Relaxed structures: Rh4CuZnGa2

One point defect at a time was put into Rh4CuZnGa2: Rh-on-Zn antisite; Zn-on-Rh antisite. The perfect cell has 32 atoms. Its lattice was held, and the atoms relaxed.

Rh4CuZnGa2 (P4/mmm), relaxed in r2SCAN+D3(BJ)-ATM:
{"group": "P4/mmm", "cell": {"a": 4.204, "c": 5.936}, "sites": [["Cu", "1a", 0, 0, 0], ["Ga", "1b", 0, 0, 0.5], ["Ga", "1c", 0.5, 0.5, 0], ["Rh", "4i", 0, 0.5, 0.2492], ["Zn", "1d", 0.5, 0.5, 0.5]]}

A neutral Rh-on-Zn antisite in Rh4CuZnGa2 (P4/mmm), 32-atom cell, relaxed in r2SCAN:
{"group": "I4/mmm", "cell": {"a": 8.427, "c": 11.899}, "sites": [["Cu", "8f", 0.25, 0.25, 0.25], ["Ga", "4d", 0, 0.5, 0.25], ["Ga", "4e", 0, 0, 0.2514], ["Ga", "8h", 0.2488, 0.2488, 0.5], ["Rh", "2b", 0, 0, 0.5], ["Rh", "16n", 0, 0.2501, 0.1255], ["Rh", "16n", 0, 0.2515, 0.3739], ["Zn", "2a", 0, 0, 0], ["Zn", "4c", 0, 0.5, 0]]}

A neutral Rh-on-Zn antisite in Rh4CuZnGa2 (P4/mmm), 32-atom cell, relaxed in PBEsol:
{"group": "I4/mmm", "cell": {"a": 8.397, "c": 11.855}, "sites": [["Cu", "8f", 0.25, 0.25, 0.25], ["Ga", "4d", 0, 0.5, 0.25], ["Ga", "4e", 0, 0, 0.2514], ["Ga", "8h", 0.2487, 0.2487, 0.5], ["Rh", "2b", 0, 0, 0.5], ["Rh", "16n", 0, 0.2502, 0.1257], ["Rh", "16n", 0, 0.2514, 0.3738], ["Zn", "2a", 0, 0, 0], ["Zn", "4c", 0, 0.5, 0]]}

A neutral Rh-on-Zn antisite in Rh4CuZnGa2 (P4/mmm), 32-atom cell, relaxed in r2SCAN+D3(BJ)-ATM:
{"group": "I4/mmm", "cell": {"a": 8.407, "c": 11.871}, "sites": [["Cu", "8f", 0.25, 0.25, 0.25], ["Ga", "4d", 0, 0.5, 0.25], ["Ga", "4e", 0, 0, 0.2513], ["Ga", "8h", 0.2488, 0.2488, 0.5], ["Rh", "2b", 0, 0, 0.5], ["Rh", "16n", 0, 0.2501, 0.1255], ["Rh", "16n", 0, 0.2516, 0.3739], ["Zn", "2a", 0, 0, 0], ["Zn", "4c", 0, 0.5, 0]]}

A neutral Zn-on-Rh antisite in Rh4CuZnGa2 (P4/mmm), 32-atom cell, relaxed in r2SCAN:
32
Lattice="4.2133 4.2133 5.9497 -4.2133 4.2133 -5.9497 -4.2133 -4.2133 5.9497" pbc="T T T"
Ga -4.213 4.156 -2.934
Rh -4.213 2.107 -1.49
Rh -2.103 4.219 -1.482
Cu 0 0.018 0.01
Ga -6.247 2.107 -0.048
Ga -2.18 2.107 -0.048
Cu 0 4.195 0.01
Zn 0 2.107 1.431
Rh -6.362 0.05 1.486
Rh -2.064 0.05 1.486
Rh -4.213 2.107 1.492
Rh -2.064 4.163 1.486
Rh 0 6.32 1.476
Ga -4.213 0 2.974
Zn -6.288 2.107 2.995
Zn -2.138 2.107 2.995
Ga 0 4.27 3.015
Rh 0 2.107 4.38
Rh -4.213 -2.107 4.512
Rh -2.111 0.006 4.468
Rh -4.213 2.107 4.492
Rh -2.111 4.208 4.468
Rh 2.111 4.208 4.468
Cu 0 0.02 5.958
Ga -2.091 2.107 5.958
Ga 2.091 2.107 5.958
Cu 0 4.194 5.958
Rh -2.149 -0.05 7.435
Rh 0 2.107 7.44
Ga 0 0 8.924
Zn -2.093 2.107 8.911
Zn 2.093 2.107 8.911

A neutral Zn-on-Rh antisite in Rh4CuZnGa2 (P4/mmm), 32-atom cell, relaxed in PBEsol:
32
Lattice="4.1985 4.1985 5.9275 -4.1985 4.1985 -5.9275 -4.1985 -4.1985 5.9275" pbc="T T T"
Ga -4.198 4.144 -2.926
Rh -4.198 2.099 -1.483
Rh -2.095 4.204 -1.475
Cu 0 0.019 0.011
Ga -6.229 2.099 -0.046
Ga -2.168 2.099 -0.046
Cu 0 4.179 0.011
Zn 0 2.099 1.427
Rh -6.335 0.046 1.479
Rh -2.062 0.046 1.479
Rh -4.198 2.099 1.485
Rh -2.062 4.152 1.479
Rh 0 6.298 1.468
Ga -4.198 0 2.963
Zn -6.27 2.099 2.981
Zn -2.127 2.099 2.981
Ga 0 4.253 3.002
Rh 0 2.099 4.371
Rh -4.198 -2.099 4.491
Rh -2.104 0.006 4.452
Rh -4.198 2.099 4.477
Rh -2.104 4.193 4.452
Rh 2.104 4.193 4.452
Cu 0 0.018 5.935
Ga -2.083 2.099 5.935
Ga 2.083 2.099 5.935
Cu 0 4.181 5.935
Rh -2.137 -0.046 7.406
Rh 0 2.099 7.412
Ga 0 0 8.891
Zn -2.087 2.099 8.879
Zn 2.087 2.099 8.879

A neutral Zn-on-Rh antisite in Rh4CuZnGa2 (P4/mmm), 32-atom cell, relaxed in r2SCAN+D3(BJ)-ATM:
32
Lattice="4.2035 4.2035 5.9356 -4.2035 4.2035 -5.9356 -4.2035 -4.2035 5.9356" pbc="T T T"
Ga -4.204 4.148 -2.929
Rh -4.204 2.102 -1.486
Rh -2.098 4.209 -1.478
Cu 0 0.019 0.011
Ga -6.235 2.102 -0.047
Ga -2.172 2.102 -0.047
Cu 0 4.185 0.011
Zn 0 2.102 1.43
Rh -6.347 0.05 1.482
Rh -2.06 0.05 1.482
Rh -4.204 2.102 1.489
Rh -2.06 4.153 1.482
Rh 0 6.305 1.472
Ga -4.204 -0.001 2.967
Zn -6.274 2.102 2.987
Zn -2.133 2.102 2.987
Ga 0 4.259 3.007
Rh 0 2.102 4.369
Rh -4.204 -2.102 4.501
Rh -2.106 0.006 4.457
Rh -4.204 2.102 4.482
Rh -2.106 4.198 4.457
Rh 2.106 4.198 4.457
Cu 0 0.02 5.944
Ga -2.085 2.102 5.944
Ga 2.085 2.102 5.944
Cu 0 4.184 5.944
Rh -2.144 -0.05 7.418
Rh 0 2.102 7.422
Ga 0 0.001 8.902
Zn -2.088 2.102 8.89
Zn 2.088 2.102 8.89
